Relaxed structures: Pb4Cd2S3Se3

Films of Pb4Cd2S3Se3 with (010) faces were cut to different thicknesses. Each has the bulk's composition, and bare surfaces. Indices refer to the conventional cell of the ordered crystal (C2/m). The in-plane lattice was held at the bulk's, and all atoms relaxed.

The (010) surface of Pb4Cd2S3Se3 (C2/m), 6.2 Å film, relaxed in r2SCAN:
12
Lattice="7.2847 -0.0099 0 -2.5876 6.8097 0 0 0 17.1381" pbc="T T F"
Pb 1.319 1.686 6.58
Pb 3.378 5.114 6.58
Se -1.294 3.405 6.669
S 3.642 -0.005 6.817
Se 0 0 8.569
Cd 4.821 1.722 8.569
S 2.349 3.4 8.569
Cd -0.124 5.078 8.569
S 3.642 -0.005 10.321
Se -1.294 3.405 10.469
Pb 1.319 1.686 10.558
Pb 3.378 5.114 10.558

The (010) surface of Pb4Cd2S3Se3 (C2/m), 6.2 Å film, relaxed in PBEsol:
12
Lattice="7.2075 0 0 -2.5511 6.7385 0 0 0 17.1381" pbc="T T F"
Pb 1.294 1.718 6.579
Pb 3.363 5.021 6.579
Se -1.276 3.369 6.716
S 3.604 0 6.83
Se 0 0 8.569
Cd 4.758 1.666 8.569
S 2.328 3.369 8.569
Cd -0.102 5.072 8.569
S 3.604 0 10.308
Se -1.276 3.369 10.422
Pb 1.294 1.718 10.559
Pb 3.363 5.021 10.559

The (010) surface of Pb4Cd2S3Se3 (C2/m), 12.4 Å film, relaxed in r2SCAN:
24
Lattice="7.2847 -0.0099 0 -2.5876 6.8097 0 0 0 23.3166" pbc="T T F"
Se -1.294 3.405 6.445
Pb 1.335 1.7 6.472
Pb 3.362 5.1 6.472
S 3.642 -0.005 7
Se 0 0 8.287
Cd 4.889 1.807 8.269
Cd -0.192 4.993 8.269
S 2.349 3.4 8.384
Se -1.294 3.405 10.415
S 3.642 -0.005 10.746
Pb 1.256 1.683 10.683
Pb 3.441 5.116 10.683
Pb 4.735 1.712 12.634
S 2.349 3.4 12.571
Pb -0.038 5.088 12.634
Se 0 0 12.901
S 3.642 -0.005 14.933
Cd 1.101 1.588 15.048
Se -1.294 3.405 15.03
Cd 3.596 5.212 15.048
S 2.349 3.4 16.316
Pb 4.655 1.695 16.844
Pb 0.042 5.105 16.844
Se 0 0 16.871

The (010) surface of Pb4Cd2S3Se3 (C2/m), 12.4 Å film, relaxed in PBEsol:
24
Lattice="7.2075 0 0 -2.5511 6.7385 0 0 0 23.3166" pbc="T T F"
Pb 1.285 1.705 6.58
Se -1.276 3.369 6.621
Pb 3.371 5.034 6.58
S 3.604 0 6.99
Se 0 0 8.424
Cd 4.792 1.737 8.383
Cd -0.136 5.002 8.383
S 2.328 3.369 8.481
Se -1.276 3.369 10.458
S 3.604 0 10.639
Pb 1.239 1.683 10.714
Pb 3.417 5.056 10.714
Pb 4.693 1.686 12.602
Pb -0.036 5.052 12.602
S 2.328 3.369 12.678
Se 0 0 12.859
S 3.604 0 14.836
Cd 1.14 1.632 14.934
Se -1.276 3.369 14.893
Cd 3.516 5.106 14.934
S 2.328 3.369 16.327
Se 0 0 16.696
Pb 4.647 1.664 16.737
Pb 0.01 5.074 16.737

The (010) surface of Pb4Cd2S3Se3 (C2/m), 18.5 Å film, relaxed in r2SCAN:
36
Lattice="7.2847 -0.0099 0 -2.5876 6.8097 0 0 0 29.4952" pbc="T T F"
Pb 1.271 1.702 6.505
Pb 3.426 5.098 6.505
Se -1.294 3.405 6.558
S 3.642 -0.005 6.833
Cd 4.808 1.727 8.332
Cd -0.111 5.073 8.332
Se 0 0 8.42
S 2.349 3.4 8.378
Se -1.294 3.405 10.38
S 3.642 -0.005 10.469
Pb 1.256 1.693 10.636
Pb 3.441 5.106 10.636
Pb 4.762 1.675 12.627
Pb -0.065 5.125 12.627
Se 0 0 12.828
S 2.349 3.4 12.866
S 3.642 -0.005 14.748
Cd 1.234 1.762 14.748
Se -1.294 3.405 14.748
Cd 3.463 5.038 14.748
S 2.349 3.4 16.629
Se 0 0 16.667
Pb 4.762 1.675 16.869
Pb -0.065 5.125 16.869
Pb 1.256 1.693 18.86
Pb 3.441 5.106 18.86
S 3.642 -0.005 19.026
Se -1.294 3.405 19.115
Se 0 0 21.075
S 2.349 3.4 21.118
Cd 4.808 1.727 21.163
Cd -0.111 5.073 21.163
S 3.642 -0.005 22.662
Se -1.294 3.405 22.937
Pb 1.271 1.702 22.99
Pb 3.426 5.098 22.99

The (010) surface of Pb4Cd2S3Se3 (C2/m), 18.5 Å film, relaxed in PBEsol:
36
Lattice="7.2075 0 0 -2.5511 6.7385 0 0 0 29.4952" pbc="T T F"
Pb 1.257 1.702 6.62
Pb 3.4 5.037 6.62
Se -1.276 3.369 6.699
S 3.604 0 6.904
Cd 4.743 1.691 8.44
Cd -0.087 5.048 8.44
Se 0 0 8.521
S 2.328 3.369 8.505
Se -1.276 3.369 10.443
S 3.604 0 10.487
Pb 1.239 1.689 10.696
Pb 3.418 5.05 10.696
Pb 4.713 1.665 12.647
Pb -0.056 5.074 12.647
Se 0 0 12.868
S 2.328 3.369 12.894
S 3.604 0 14.748
Cd 1.233 1.736 14.748
Se -1.276 3.369 14.748
Cd 3.423 5.002 14.748
Se 0 0 16.627
S 2.328 3.369 16.601
Pb 4.713 1.665 16.848
Pb -0.056 5.074 16.848
Pb 1.239 1.689 18.799
Pb 3.418 5.05 18.799
S 3.604 0 19.008
Se -1.276 3.369 19.052
Se 0 0 20.975
S 2.328 3.369 20.991
Cd 4.743 1.691 21.055
Cd -0.087 5.048 21.055
S 3.604 0 22.591
Se -1.276 3.369 22.796
Pb 1.257 1.702 22.875
Pb 3.4 5.037 22.875
